Relaxed structures: Co5Pd2Ni

In Co5Pd2Ni, every Pd atom was replaced by In or Pt. Each began in the structure of Co5Pd2Ni, and the atoms and the lattice relaxed within its symmetry.

Co5Pd2Ni (R3m), spin-polarized, relaxed in r2SCAN:
{"group": "R3m", "cell": {"a": 2.578, "c": 49.776}, "sites": [["Co", "3a", 0, 0, 0.1271], ["Co", "3a", 0, 0, 0.5], ["Co", "3a", 0, 0, 0.6278], ["Co", "3a", 0, 0, 0.8728], ["Co", "3a", 0, 0, 0.9998], ["Ni", "3a", 0, 0, 0.3725], ["Pd", "3a", 0, 0, 0.2502], ["Pd", "3a", 0, 0, 0.7498]]}

Co5In2Ni (R3m), spin-polarized, relaxed in r2SCAN:
{"group": "R3m", "cell": {"a": 2.77, "c": 49.232}, "sites": [["Co", "3a", 0, 0, 0.129], ["Co", "3a", 0, 0, 0.3703], ["Co", "3a", 0, 0, 0.5003], ["Co", "3a", 0, 0, 0.8716], ["Co", "3a", 0, 0, 0.9996], ["In", "3a", 0, 0, 0.2509], ["In", "3a", 0, 0, 0.7497], ["Ni", "3a", 0, 0, 0.6286]]}

Co5Pt2Ni (R3m), spin-polarized, relaxed in PBEsol:
{"group": "R3m", "cell": {"a": 2.593, "c": 49.117}, "sites": [["Co", "3a", 0, 0, 0.1276], ["Co", "3a", 0, 0, 0.5], ["Co", "3a", 0, 0, 0.6278], ["Co", "3a", 0, 0, 0.8723], ["Co", "3a", 0, 0, 0.9997], ["Ni", "3a", 0, 0, 0.3724], ["Pt", "3a", 0, 0, 0.25], ["Pt", "3a", 0, 0, 0.7502]]}

Co5Pt2Ni (R3m), spin-polarized, relaxed in r2SCAN:
{"group": "R3m", "cell": {"a": 2.607, "c": 49.694}, "sites": [["Co", "3a", 0, 0, 0.1272], ["Co", "3a", 0, 0, 0.5], ["Co", "3a", 0, 0, 0.628], ["Co", "3a", 0, 0, 0.8726], ["Co", "3a", 0, 0, 0.9998], ["Ni", "3a", 0, 0, 0.3724], ["Pt", "3a", 0, 0, 0.2502], ["Pt", "3a", 0, 0, 0.7499]]}

Co5In2Ni (R3m), held on the lattice of Co5Pd2Ni, spin-polarized, relaxed in PBEsol:
{"group": "R3m", "cell": {"a": 2.562, "c": 49.206}, "sites": [["Co", "3a", 0, 0, 0.0003], ["Co", "3a", 0, 0, 0.1289], ["Co", "3a", 0, 0, 0.3711], ["Co", "3a", 0, 0, 0.5001], ["Co", "3a", 0, 0, 0.8713], ["In", "3a", 0, 0, 0.2501], ["In", "3a", 0, 0, 0.7501], ["Ni", "3a", 0, 0, 0.6281]]}

Co5In2Ni (R3m), held on the lattice of Co5Pd2Ni, spin-polarized, relaxed in r2SCAN:
{"group": "R3m", "cell": {"a": 2.578, "c": 49.778}, "sites": [["Co", "3a", 0, 0, 0.1284], ["Co", "3a", 0, 0, 0.4998], ["Co", "3a", 0, 0, 0.6293], ["Co", "3a", 0, 0, 0.8711], ["Co", "3a", 0, 0, 0.9999], ["In", "3a", 0, 0, 0.2503], ["In", "3a", 0, 0, 0.7493], ["Ni", "3a", 0, 0, 0.3718]]}
